Relaxed structures: KScHf2O6

In KScHf2O6, every Hf atom was replaced by Zr or Sn. Each began in the structure of KScHf2O6, and the atoms and the lattice relaxed within its symmetry.

KScHf2O6 (Amm2), unstable to distortion according to a learned potential, relaxed in revTPSS (VASP):
{"group": "Amm2", "cell": {"a": 8.171, "b": 5.68, "c": 5.933}, "sites": [["Hf", "4c", 0.2506, 0, 0.5018], ["K", "2b", 0.5, 0, 0.0067], ["O", "2a", 0, 0, 0.4639], ["O", "2b", 0.5, 0, 0.4958], ["O", "8f", 0.2133, 0.2286, 0.2157], ["Sc", "2a", 0, 0, 0.1272]]}

KScZr2O6 (Amm2), unstable to distortion according to a learned potential, relaxed in revTPSS (VASP):
{"group": "Amm2", "cell": {"a": 8.253, "b": 5.731, "c": 6.014}, "sites": [["K", "2b", 0.5, 0, 0.0132], ["O", "2a", 0, 0, 0.462], ["O", "2b", 0.5, 0, 0.4937], ["O", "8f", 0.2113, 0.2266, 0.2123], ["Sc", "2a", 0, 0, 0.1323], ["Zr", "4c", 0.2502, 0, 0.5046]]}

KScSn2O6 (Amm2), unstable to distortion according to a learned potential, relaxed in revTPSS (VASP):
{"group": "Amm2", "cell": {"a": 8.131, "b": 5.68, "c": 5.893}, "sites": [["K", "2b", 0.5, 0, 0.0027], ["O", "2a", 0, 0, 0.4605], ["O", "2b", 0.5, 0, 0.5012], ["O", "8f", 0.2098, 0.2302, 0.221], ["Sc", "2a", 0, 0, 0.1141], ["Sn", "4c", 0.2511, 0, 0.4986]]}
